Crystal record: CsRb3Ag2Bi2F12 (P-4m2)

This crystal was derived from Cs2CuBiF6 (Fm-3m) by replacing Cu by Ag, then replacing 75% of the Cs by Rb in an ordered pattern.

Method
r2SCAN: meta-GGA DFT (VASP), gave the structure
HSE06@PBE: hybrid DFT (GPAW), at the r2SCAN geometry
PBEsol: plane-wave DFT (GPAW), relaxed for itself

Computing times, on virtual CPUs of a shared Intel Xeon server
Method | k-points | One run
r2SCAN (VASP) | 3×3×2 | not given
PBEsol (GPAW) | 3×3×2 | 4.9 min on 2 CPUs
HSE06@PBE (GPAW) | 2×2×1 | 1.7 min on 4 CPUs
One run is the wall time to compute the 20-atom cell from scratch, at fixed geometry with those k-points, plus any analysis of its bands, orbitals and charges, which differs between methods.

A machine-learned potential finds that this structure, once disturbed, distorts and gains at least 13 meV per atom. Spin-orbit coupling is left out of the properties listed below, though the crystal holds Bi.

Structure
The crystal is tetragonal, P-4m2 (No. 115), with a = 6.557 Å, c = 9.278 Å. Its sites are F 2g (0, 1/2, 0.007), 2g (0, 1/2, 0.492), 8l (0.240, 0.255, 0.260); Ag 2g (1/2, 0, 0.250); Rb 1c (1/2, 1/2, 1/2), 1a (0, 0, 0), 1d (0, 0, 1/2); Cs 1b (1/2, 1/2, 0); Bi 2g (0, 1/2, 0.254). Ag has 6 F at 2.38 to 2.39 Å; Bi has 6 F at 2.21 to 2.29 Å.

Properties
Method | Band gap (eV) | Formation energy (eV/atom) | Volume per atom (Å³) | Harmonic-mean electron mass (m_e)
r2SCAN | 2.93 | −2.464 | 19.94 | 0.732
HSE06@PBE | 4.13 | n/a | n/a | n/a
PBEsol | 2.34 | −2.231 | 19.78 | 0.687

In r2SCAN the gap is indirect; the valence edge is mainly Ag d and F p; the conduction edge is mainly Bi p and Ag s.

Stability
At 0 K, the machine-learned potential PET-MAD-S 1.6 finds it unstable, with imaginary vibration at the zone centre (down to 83i cm⁻¹).